Relaxed structures: In2AsSb

One point defect at a time was put into In2AsSb: Sb vacancy; In-on-Sb antisite. The perfect cell has 32 atoms. Its lattice was held, and the atoms relaxed.

A neutral Sb vacancy in In2AsSb (P-4m2), 32-atom cell, spin-polarized, relaxed in PBE (VASP):
{"group": "I-42m", "cell": {"a": 12.839, "c": 12.82}, "sites": [["As", "16j", 0.002, 0.2488, 0.7563], ["In", "8i", 0.0914, 0.0914, 0.359], ["In", "8i", 0.1346, 0.1346, 0.876], ["In", "16j", 0.1242, 0.369, 0.6329], ["Sb", "2a", 0, 0, 0], ["Sb", "4c", 0, 0.5, 0], ["Sb", "8i", 0.2286, 0.2286, 0.4942]]}

A neutral In-on-Sb antisite in In2AsSb (P-4m2), 32-atom cell, relaxed in PBE (VASP):
{"group": "I-42m", "cell": {"a": 12.839, "c": 12.82}, "sites": [["As", "16j", 0.0008, 0.2511, 0.7527], ["In", "2b", 0, 0, 0.5], ["In", "8i", 0.1207, 0.1207, 0.361], ["In", "8i", 0.1266, 0.1266, 0.8684], ["In", "16j", 0.124, 0.3736, 0.6325], ["Sb", "2a", 0, 0, 0], ["Sb", "4c", 0, 0.5, 0], ["Sb", "8i", 0.246, 0.246, 0.4995]]}
